Relaxed structures: CdO

Biaxial strain was applied to CdO in the (001) plane. Positive strain is tensile. The atoms and the rest of the lattice relaxed, so that the only stress is the imposed one.

CdO (Fm-3m), relaxed in MS-B86bl (VASP):
{"group": "Fm-3m", "cell": {"a": 4.767}, "sites": [["Cd", "4a", 0, 0, 0], ["O", "4b", 0, 0, 0.5]]}

CdO (Fm-3m), -1.2% biaxial strain in the (001) plane, relaxed in r2SCAN (our DFT code):
{"group": "I4/mmm", "cell": {"a": 3.288, "c": 4.766}, "sites": [["Cd", "2a", 0, 0, 0], ["O", "2b", 0, 0, 0.5]]}

CdO (Fm-3m), -1.2% biaxial strain in the (001) plane, relaxed in PBEsol (VASP):
{"group": "I4/mmm", "cell": {"a": 3.288, "c": 4.766}, "sites": [["Cd", "2a", 0, 0, 0], ["O", "2b", 0, 0, 0.5]]}

CdO (Fm-3m), -1.2% biaxial strain in the (001) plane, relaxed in MS-B86bl (VASP):
{"group": "I4/mmm", "cell": {"a": 3.33, "c": 4.83}, "sites": [["Cd", "2a", 0, 0, 0], ["O", "2b", 0, 0, 0.5]]}

CdO (Fm-3m), -1.2% biaxial strain in the (001) plane, relaxed in SCAN (GPAW):
{"group": "I4/mmm", "cell": {"a": 3.283, "c": 4.761}, "sites": [["Cd", "2a", 0, 0, 0], ["O", "2b", 0, 0, 0.5]]}

CdO (Fm-3m), -1.2% biaxial strain in the (001) plane, relaxed in HSE06 (our DFT code):
{"group": "I4/mmm", "cell": {"a": 3.288, "c": 4.769}, "sites": [["Cd", "2a", 0, 0, 0], ["O", "2b", 0, 0, 0.5]]}

CdO (Fm-3m), -1.2% biaxial strain in the (001) plane, relaxed in HISS (our DFT code):
{"group": "I4/mmm", "cell": {"a": 3.269, "c": 4.743}, "sites": [["Cd", "2a", 0, 0, 0], ["O", "2b", 0, 0, 0.5]]}

CdO (Fm-3m), -1.2% biaxial strain in the (001) plane, relaxed in BLYP (SIESTA):
{"group": "I4/mmm", "cell": {"a": 3.382, "c": 4.902}, "sites": [["Cd", "2a", 0, 0, 0], ["O", "2b", 0, 0, 0.5]]}

CdO (Fm-3m), +1.2% biaxial strain in the (001) plane, relaxed in r2SCAN (our DFT code):
{"group": "I4/mmm", "cell": {"a": 3.368, "c": 4.65}, "sites": [["Cd", "2a", 0, 0, 0], ["O", "2b", 0, 0, 0.5]]}

CdO (Fm-3m), +1.2% biaxial strain in the (001) plane, relaxed in PBEsol (VASP):
{"group": "I4/mmm", "cell": {"a": 3.368, "c": 4.652}, "sites": [["Cd", "2a", 0, 0, 0], ["O", "2b", 0, 0, 0.5]]}

CdO (Fm-3m), +1.2% biaxial strain in the (001) plane, relaxed in MS-B86bl (VASP):
{"group": "I4/mmm", "cell": {"a": 3.411, "c": 4.71}, "sites": [["Cd", "2a", 0, 0, 0], ["O", "2b", 0, 0, 0.5]]}

CdO (Fm-3m), +1.2% biaxial strain in the (001) plane, relaxed in SCAN (GPAW):
{"group": "I4/mmm", "cell": {"a": 3.363, "c": 4.643}, "sites": [["Cd", "2a", 0, 0, 0], ["O", "2b", 0, 0, 0.5]]}

CdO (Fm-3m), +1.2% biaxial strain in the (001) plane, relaxed in HSE06 (our DFT code):
{"group": "I4/mmm", "cell": {"a": 3.367, "c": 4.647}, "sites": [["Cd", "2a", 0, 0, 0], ["O", "2b", 0, 0, 0.5]]}

CdO (Fm-3m), +1.2% biaxial strain in the (001) plane, relaxed in HISS (our DFT code):
{"group": "I4/mmm", "cell": {"a": 3.348, "c": 4.62}, "sites": [["Cd", "2a", 0, 0, 0], ["O", "2b", 0, 0, 0.5]]}

CdO (Fm-3m), +1.2% biaxial strain in the (001) plane, relaxed in BLYP (SIESTA):
{"group": "I4/mmm", "cell": {"a": 3.464, "c": 4.781}, "sites": [["Cd", "2a", 0, 0, 0], ["O", "2b", 0, 0, 0.5]]}

CdO (Fm-3m), +2.4% biaxial strain in the (001) plane, relaxed in r2SCAN (our DFT code):
{"group": "I4/mmm", "cell": {"a": 3.408, "c": 4.599}, "sites": [["Cd", "2a", 0, 0, 0], ["O", "2b", 0, 0, 0.5]]}

CdO (Fm-3m), +2.4% biaxial strain in the (001) plane, relaxed in PBEsol (VASP):
{"group": "I4/mmm", "cell": {"a": 3.408, "c": 4.602}, "sites": [["Cd", "2a", 0, 0, 0], ["O", "2b", 0, 0, 0.5]]}

CdO (Fm-3m), +2.4% biaxial strain in the (001) plane, relaxed in PBEsol+D3(BJ) (Quantum ESPRESSO):
{"group": "I4/mmm", "cell": {"a": 3.38, "c": 4.567}, "sites": [["Cd", "2a", 0, 0, 0], ["O", "2b", 0, 0, 0.5]]}

CdO (Fm-3m), +2.4% biaxial strain in the (001) plane, relaxed in MS-B86bl (VASP):
{"group": "I4/mmm", "cell": {"a": 3.452, "c": 4.657}, "sites": [["Cd", "2a", 0, 0, 0], ["O", "2b", 0, 0, 0.5]]}

CdO (Fm-3m), +2.4% biaxial strain in the (001) plane, relaxed in SCAN (GPAW):
{"group": "I4/mmm", "cell": {"a": 3.403, "c": 4.59}, "sites": [["Cd", "2a", 0, 0, 0], ["O", "2b", 0, 0, 0.5]]}

CdO (Fm-3m), +2.4% biaxial strain in the (001) plane, relaxed in HSE06 (our DFT code):
{"group": "I4/mmm", "cell": {"a": 3.407, "c": 4.593}, "sites": [["Cd", "2a", 0, 0, 0], ["O", "2b", 0, 0, 0.5]]}

CdO (Fm-3m), +2.4% biaxial strain in the (001) plane, relaxed in HISS (our DFT code):
{"group": "I4/mmm", "cell": {"a": 3.388, "c": 4.566}, "sites": [["Cd", "2a", 0, 0, 0], ["O", "2b", 0, 0, 0.5]]}

CdO (Fm-3m), +2.4% biaxial strain in the (001) plane, relaxed in BLYP (SIESTA):
{"group": "I4/mmm", "cell": {"a": 3.505, "c": 4.729}, "sites": [["Cd", "2a", 0, 0, 0], ["O", "2b", 0, 0, 0.5]]}

CdO (Fm-3m), +2.4% biaxial strain in the (001) plane, other dimensions held, relaxed in r2SCAN (our DFT code):
{"group": "I4/mmm", "cell": {"a": 3.408, "c": 4.706}, "sites": [["Cd", "2a", 0, 0, 0], ["O", "2b", 0, 0, 0.5]]}

CdO (Fm-3m), +2.4% biaxial strain in the (001) plane, other dimensions held, relaxed in PBEsol (VASP):
{"group": "I4/mmm", "cell": {"a": 3.408, "c": 4.707}, "sites": [["Cd", "2a", 0, 0, 0], ["O", "2b", 0, 0, 0.5]]}

CdO (Fm-3m), +2.4% biaxial strain in the (001) plane, other dimensions held, relaxed in MS-B86bl (VASP):
{"group": "I4/mmm", "cell": {"a": 3.452, "c": 4.767}, "sites": [["Cd", "2a", 0, 0, 0], ["O", "2b", 0, 0, 0.5]]}

CdO (Fm-3m), +2.4% biaxial strain in the (001) plane, other dimensions held, relaxed in SCAN (GPAW):
{"group": "I4/mmm", "cell": {"a": 3.403, "c": 4.7}, "sites": [["Cd", "2a", 0, 0, 0], ["O", "2b", 0, 0, 0.5]]}

CdO (Fm-3m), +2.4% biaxial strain in the (001) plane, other dimensions held, relaxed in HSE06 (our DFT code):
{"group": "I4/mmm", "cell": {"a": 3.407, "c": 4.706}, "sites": [["Cd", "2a", 0, 0, 0], ["O", "2b", 0, 0, 0.5]]}

CdO (Fm-3m), +2.4% biaxial strain in the (001) plane, other dimensions held, relaxed in HISS (our DFT code):
{"group": "I4/mmm", "cell": {"a": 3.388, "c": 4.679}, "sites": [["Cd", "2a", 0, 0, 0], ["O", "2b", 0, 0, 0.5]]}

CdO (Fm-3m), +2.4% biaxial strain in the (001) plane, other dimensions held, relaxed in BLYP (SIESTA):
{"group": "I4/mmm", "cell": {"a": 3.505, "c": 4.841}, "sites": [["Cd", "2a", 0, 0, 0], ["O", "2b", 0, 0, 0.5]]}
